Monoclinic Mg10Al3Tl from first principles

This crystal was derived from Mg5In2 (C2/m) by replacing 75% of the In by Al in an ordered pattern, then replacing In by Tl.

Method
We optimised the atoms and lattice with plane-wave PBE in VASP, keeping the symmetry. For comparison we relaxed it with the machine-learned potential PET-MAD-S 1.6 and r2SCAN (VASP).

Computing times, on virtual CPUs of a shared server
Method | k-points | One run
PBE (VASP) | 6×6×5 | 3.2 min on 2 CPUs
r2SCAN (VASP) | 6×6×5 | 3.1 min on 8 CPUs
PET-MAD-S 1.6 | n/a | under 1 s on 1 CPU
One run is the wall time to compute the 14-atom cell from scratch, at fixed geometry with those k-points, plus any analysis of its bands, orbitals and charges, which differs between methods.

The density of states is a broadened average over interpolated bands, and can be 20% or more from the value at the Fermi level itself.

Structure
The crystal is monoclinic (Cm). Its primitive cell in POSCAR format:
Mg10Al3Tl
1.0
7.772 -3.0599 0.0347
7.772 3.0599 0.0347
-3.3186 0 6.4684
Mg Al Tl
10 3 1
Direct
0.4118 0.4118 0.0704
0.5888 0.5888 0.9292
0.0846 0.0846 0.2403
0.9179 0.9179 0.7548
0.7507 0.2548 0.5072
0.2548 0.7507 0.5072
0.9836 0.4778 0.7132
0.513 0.0182 0.2837
0.0182 0.513 0.2837
0.4778 0.9836 0.7132
0.3818 0.3818 0.6501
0.6173 0.6173 0.3484
0.128 0.128 0.8922
0.8715 0.8715 0.1065

Properties
Property | Method and value
Formation energy (eV/atom) | PBE gives 0.000, PET-MAD-S 1.6 gives −0.014
Volume per atom (Å³) | PBE gives 22.03, PET-MAD-S 1.6 gives 21.56, r2SCAN gives 21.49
Bulk modulus (GPa) | PET-MAD-S 1.6 gives 46
Density of states within 0.4 eV of E_F (states/eV per atom) | PBE gives 0.38, r2SCAN gives 0.34

It has no band gap in PBE, and the states at the Fermi level are mainly Mg p, Mg s and Al p.

Stability
At 0 K, PET-MAD-S 1.6 finds no imaginary vibration at the zone centre.